Relaxed structures: MoW3O12

Biaxial strain was applied to MoW3O12 in the (001) plane. Positive strain is tensile. Indices refer to the conventional cell of the ordered crystal (Pm). The atoms and the rest of the lattice relaxed, so that the only stress is the imposed one.

MoW3O12 (Pm), relaxed in optB86b-vdW (VASP):
{"group": "Pm", "cell": {"a": 3.918, "b": 7.486, "c": 7.716, "beta": 90.02}, "sites": [["Mo", "1a", 0.9326, 0, 0.5329], ["O", "1a", 0.0105, 0, 0.2612], ["O", "1a", 0.4931, 0, 0.5148], ["O", "1a", 0.5142, 0, 0.0127], ["O", "1a", 0.9927, 0, 0.759], ["O", "1b", 0.0057, 0.5, 0.2387], ["O", "1b", 0.4875, 0.5, 0.9861], ["O", "1b", 0.5115, 0.5, 0.4862], ["O", "1b", 0.9923, 0.5, 0.7384], ["O", "2c", 0.0003, 0.2485, 0.5002], ["O", "2c", 0.0003, 0.2498, 0.9986], ["W", "1a", 0.06, 0, 0.0318], ["W", "1b", 0.0573, 0.5, 0.4706], ["W", "1b", 0.9412, 0.5, 0.9701]]}

MoW3O12 (Pm), -0.8% biaxial strain in the (001) plane, relaxed in HSE06 (our DFT code) (doubtful: two programs disagree under PBEsol):
{"group": "Pm", "cell": {"a": 3.891, "b": 7.331, "c": 7.746, "beta": 90.0}, "sites": [["Mo", "1a", 0.9301, 0, 0.539], ["O", "1a", 0.0123, 0, 0.2618], ["O", "1a", 0.494, 0, 0.5189], ["O", "1a", 0.5114, 0, 0.0175], ["O", "1a", 0.99, 0, 0.7598], ["O", "1b", 0.0083, 0.5, 0.2382], ["O", "1b", 0.4909, 0.5, 0.9819], ["O", "1b", 0.5086, 0.5, 0.4819], ["O", "1b", 0.9904, 0.5, 0.738], ["O", "2c", 0.0003, 0.2489, 0.5001], ["O", "2c", 0.0008, 0.2497, 0.9989], ["W", "1a", 0.0625, 0, 0.0386], ["W", "1b", 0.0598, 0.5, 0.4634], ["W", "1b", 0.9393, 0.5, 0.9631]]}

MoW3O12 (Pm), -0.8% biaxial strain in the (001) plane, relaxed in PBEsol (our DFT code) (doubtful: two programs disagree under PBEsol):
{"group": "Pm", "cell": {"a": 3.867, "b": 7.388, "c": 7.734, "beta": 90.01}, "sites": [["Mo", "1b", 0.0646, 0.5, 0.5364], ["O", "1a", 0.0069, 0, 0.7372], ["O", "1a", 0.4877, 0, 0.484], ["O", "1a", 0.512, 0, 0.984], ["O", "1a", 0.9933, 0, 0.2374], ["O", "1b", 0.0077, 0.5, 0.7611], ["O", "1b", 0.4855, 0.5, 0.0153], ["O", "1b", 0.5108, 0.5, 0.5164], ["O", "1b", 0.9906, 0.5, 0.2625], ["O", "2c", 0.9991, 0.2502, 0.9989], ["O", "2c", 0.9996, 0.251, 0.5001], ["W", "1a", 0.0543, 0, 0.9657], ["W", "1a", 0.9458, 0, 0.466], ["W", "1b", 0.9436, 0.5, 0.036]]}

MoW3O12 (Pm), -0.8% biaxial strain in the (001) plane, relaxed in r2SCAN (our DFT code) (doubtful: two programs disagree under PBEsol):
{"group": "Pm", "cell": {"a": 3.891, "b": 7.364, "c": 7.759, "beta": 90.01}, "sites": [["Mo", "1b", 0.0689, 0.5, 0.5384], ["O", "1a", 0.0084, 0, 0.7375], ["O", "1a", 0.4893, 0, 0.4827], ["O", "1a", 0.5103, 0, 0.9827], ["O", "1a", 0.9917, 0, 0.2377], ["O", "1b", 0.0098, 0.5, 0.761], ["O", "1b", 0.4869, 0.5, 0.0166], ["O", "1b", 0.5096, 0.5, 0.5176], ["O", "1b", 0.9888, 0.5, 0.2621], ["O", "2c", 0.9989, 0.2502, 0.9989], ["O", "2c", 0, 0.2507, 0.5002], ["W", "1a", 0.059, 0, 0.9636], ["W", "1a", 0.941, 0, 0.4639], ["W", "1b", 0.9387, 0.5, 0.0378]]}

MoW3O12 (Pm), +0.8% biaxial strain in the (001) plane, relaxed in HSE06 (our DFT code) (doubtful: two programs disagree under PBEsol):
{"group": "Pm", "cell": {"a": 3.954, "b": 7.449, "c": 7.627, "beta": 90.01}, "sites": [["Mo", "1b", 0.0722, 0.5, 0.5308], ["O", "1a", 0.0083, 0, 0.741], ["O", "1a", 0.4969, 0, 0.4863], ["O", "1a", 0.5038, 0, 0.9864], ["O", "1a", 0.9929, 0, 0.2409], ["O", "1b", 0.0088, 0.5, 0.7568], ["O", "1b", 0.4941, 0.5, 0.0129], ["O", "1b", 0.4998, 0.5, 0.5142], ["O", "1b", 0.9886, 0.5, 0.2588], ["O", "2c", 0.0003, 0.2508, 0.5], ["O", "2c", 0.9995, 0.2503, 0.9988], ["W", "1a", 0.065, 0, 0.972], ["W", "1a", 0.9361, 0, 0.4722], ["W", "1b", 0.9337, 0.5, 0.0303]]}

MoW3O12 (Pm), +0.8% biaxial strain in the (001) plane, relaxed in PBEsol (our DFT code) (doubtful: two programs disagree under PBEsol):
{"group": "Pm", "cell": {"a": 3.93, "b": 7.507, "c": 7.621, "beta": 90.01}, "sites": [["Mo", "1b", 0.068, 0.5, 0.5269], ["O", "1a", 0.0057, 0, 0.7412], ["O", "1a", 0.492, 0, 0.4889], ["O", "1a", 0.5078, 0, 0.989], ["O", "1a", 0.9945, 0, 0.2412], ["O", "1b", 0.0068, 0.5, 0.7572], ["O", "1b", 0.4898, 0.5, 0.0103], ["O", "1b", 0.5059, 0.5, 0.5112], ["O", "1b", 0.9914, 0.5, 0.2584], ["O", "2c", 0.0005, 0.2507, 0.4998], ["O", "2c", 0.9993, 0.2502, 0.9987], ["W", "1a", 0.0596, 0, 0.976], ["W", "1a", 0.9405, 0, 0.4762], ["W", "1b", 0.9385, 0.5, 0.0265]]}

MoW3O12 (Pm), +0.8% biaxial strain in the (001) plane, relaxed in r2SCAN (our DFT code) (doubtful: two programs disagree under PBEsol):
{"group": "Pm", "cell": {"a": 3.954, "b": 7.482, "c": 7.639, "beta": 90.02}, "sites": [["Mo", "1b", 0.0719, 0.5, 0.5295], ["O", "1a", 0.0071, 0, 0.7409], ["O", "1a", 0.4942, 0, 0.4873], ["O", "1a", 0.5056, 0, 0.9874], ["O", "1a", 0.9929, 0, 0.2409], ["O", "1b", 0.0087, 0.5, 0.7577], ["O", "1b", 0.4917, 0.5, 0.0119], ["O", "1b", 0.5043, 0.5, 0.5129], ["O", "1b", 0.9898, 0.5, 0.2586], ["O", "2c", 0.0008, 0.2505, 0.5], ["O", "2c", 0.9991, 0.2502, 0.9988], ["W", "1a", 0.0635, 0, 0.9731], ["W", "1a", 0.9365, 0, 0.4733], ["W", "1b", 0.934, 0.5, 0.029]]}

MoW3O12 (Pm), +1.6% biaxial strain in the (001) plane, relaxed in HSE06 (our DFT code) (doubtful: two programs disagree under PBEsol):
{"group": "Pm", "cell": {"a": 3.985, "b": 7.509, "c": 7.579, "beta": 90.01}, "sites": [["Mo", "1b", 0.0729, 0.5, 0.5266], ["O", "1a", 0.0075, 0, 0.7425], ["O", "1a", 0.5, 0, 0.4885], ["O", "1a", 0.5007, 0, 0.9886], ["O", "1a", 0.9936, 0, 0.2423], ["O", "1b", 0.0082, 0.5, 0.7552], ["O", "1b", 0.4964, 0.5, 0.5119], ["O", "1b", 0.4974, 0.5, 0.0106], ["O", "1b", 0.9893, 0.5, 0.2572], ["O", "2c", 0.0005, 0.2506, 0.4999], ["O", "2c", 0.9998, 0.2503, 0.9988], ["W", "1a", 0.0665, 0, 0.9764], ["W", "1a", 0.9345, 0, 0.4765], ["W", "1b", 0.9323, 0.5, 0.0262]]}

MoW3O12 (Pm), +1.6% biaxial strain in the (001) plane, relaxed in PBEsol (our DFT code) (doubtful: two programs disagree under PBEsol):
{"group": "Pm", "cell": {"a": 3.961, "b": 7.567, "c": 7.573, "beta": 90.02}, "sites": [["Mo", "1b", 0.0692, 0.5, 0.522], ["O", "1a", 0.0046, 0, 0.7431], ["O", "1a", 0.4947, 0, 0.4914], ["O", "1a", 0.5052, 0, 0.9915], ["O", "1a", 0.9955, 0, 0.243], ["O", "1b", 0.0062, 0.5, 0.7551], ["O", "1b", 0.4926, 0.5, 0.0078], ["O", "1b", 0.503, 0.5, 0.5086], ["O", "1b", 0.9922, 0.5, 0.2564], ["O", "2c", 0.0007, 0.2505, 0.4995], ["O", "2c", 0.9995, 0.2503, 0.9985], ["W", "1a", 0.0616, 0, 0.9817], ["W", "1a", 0.9384, 0, 0.4818], ["W", "1b", 0.9366, 0.5, 0.0216]]}

MoW3O12 (Pm), +1.6% biaxial strain in the (001) plane, relaxed in r2SCAN (our DFT code) (doubtful: two programs disagree under PBEsol):
{"group": "Pm", "cell": {"a": 3.985, "b": 7.542, "c": 7.59, "beta": 90.02}, "sites": [["Mo", "1b", 0.0729, 0.5, 0.525], ["O", "1a", 0.0061, 0, 0.7426], ["O", "1a", 0.497, 0, 0.4896], ["O", "1a", 0.5027, 0, 0.9897], ["O", "1a", 0.9937, 0, 0.2424], ["O", "1b", 0.0081, 0.5, 0.7559], ["O", "1b", 0.4947, 0.5, 0.0096], ["O", "1b", 0.5013, 0.5, 0.5105], ["O", "1b", 0.9906, 0.5, 0.2569], ["O", "2c", 0.001, 0.2503, 0.4998], ["O", "2c", 0.9992, 0.2503, 0.9987], ["W", "1a", 0.0652, 0, 0.978], ["W", "1a", 0.9346, 0, 0.4781], ["W", "1b", 0.9325, 0.5, 0.0246]]}

MoW3O12 (Pm), +1.6% biaxial strain in the (001) plane, relaxed in optB86b-vdW (VASP):
{"group": "Pm", "cell": {"a": 3.981, "b": 7.605, "c": 7.619, "beta": 90.0}, "sites": [["Mo", "1a", 0.9299, 0, 0.5236], ["O", "1a", 0.0093, 0, 0.2573], ["O", "1a", 0.4987, 0, 0.5096], ["O", "1a", 0.5091, 0, 0.008], ["O", "1a", 0.9934, 0, 0.755], ["O", "1b", 0.0044, 0.5, 0.2424], ["O", "1b", 0.4921, 0.5, 0.9909], ["O", "1b", 0.5069, 0.5, 0.4908], ["O", "1b", 0.9941, 0.5, 0.7423], ["O", "2c", 0.9998, 0.2489, 0.4997], ["O", "2c", 0.9998, 0.2497, 0.9983], ["W", "1a", 0.0641, 0, 0.0228], ["W", "1b", 0.0622, 0.5, 0.4808], ["W", "1b", 0.9365, 0.5, 0.9806]]}

MoW3O12 (Pm), +1.6% biaxial strain in the (001) plane, other dimensions held, relaxed in HSE06 (our DFT code) (doubtful: two programs disagree under PBEsol):
{"group": "Pm", "cell": {"a": 3.985, "b": 7.509, "c": 7.68, "beta": 90.0}, "sites": [["Mo", "1b", 0.0704, 0.5, 0.5299], ["O", "1a", 0.0083, 0, 0.7432], ["O", "1a", 0.4986, 0, 0.9877], ["O", "1a", 0.5021, 0, 0.4876], ["O", "1a", 0.9926, 0, 0.2431], ["O", "1b", 0.0091, 0.5, 0.7546], ["O", "1b", 0.4944, 0.5, 0.5129], ["O", "1b", 0.4994, 0.5, 0.0116], ["O", "1b", 0.9888, 0.5, 0.2564], ["O", "2c", 0.0006, 0.2506, 0.5001], ["O", "2c", 0.9996, 0.2503, 0.9989], ["W", "1a", 0.0636, 0, 0.9727], ["W", "1a", 0.9373, 0, 0.4728], ["W", "1b", 0.935, 0.5, 0.0295]]}

MoW3O12 (Pm), +1.6% biaxial strain in the (001) plane, other dimensions held, relaxed in PBEsol (our DFT code) (doubtful: two programs disagree under PBEsol):
{"group": "Pm", "cell": {"a": 3.961, "b": 7.567, "c": 7.674, "beta": 90.01}, "sites": [["Mo", "1b", 0.0662, 0.5, 0.5262], ["O", "1a", 0.0057, 0, 0.7431], ["O", "1a", 0.497, 0, 0.4901], ["O", "1a", 0.5028, 0, 0.9901], ["O", "1a", 0.9943, 0, 0.2432], ["O", "1b", 0.0069, 0.5, 0.7552], ["O", "1b", 0.4949, 0.5, 0.0091], ["O", "1b", 0.5006, 0.5, 0.51], ["O", "1b", 0.9916, 0.5, 0.2563], ["O", "2c", 0.0007, 0.2505, 0.5], ["O", "2c", 0.9993, 0.2502, 0.9989], ["W", "1a", 0.0584, 0, 0.9765], ["W", "1a", 0.9417, 0, 0.4766], ["W", "1b", 0.9398, 0.5, 0.0257]]}

MoW3O12 (Pm), +1.6% biaxial strain in the (001) plane, other dimensions held, relaxed in r2SCAN (our DFT code) (doubtful: two programs disagree under PBEsol):
{"group": "Pm", "cell": {"a": 3.985, "b": 7.542, "c": 7.695, "beta": 90.02}, "sites": [["Mo", "1b", 0.07, 0.5, 0.5288], ["O", "1a", 0.0072, 0, 0.743], ["O", "1a", 0.4992, 0, 0.4885], ["O", "1a", 0.5004, 0, 0.9886], ["O", "1a", 0.9926, 0, 0.2429], ["O", "1b", 0.0089, 0.5, 0.7556], ["O", "1b", 0.4969, 0.5, 0.0107], ["O", "1b", 0.499, 0.5, 0.5116], ["O", "1b", 0.99, 0.5, 0.2564], ["O", "2c", 0.001, 0.2503, 0.5002], ["O", "2c", 0.9992, 0.2502, 0.9989], ["W", "1a", 0.0622, 0, 0.9736], ["W", "1a", 0.9376, 0, 0.4737], ["W", "1b", 0.9356, 0.5, 0.0283]]}
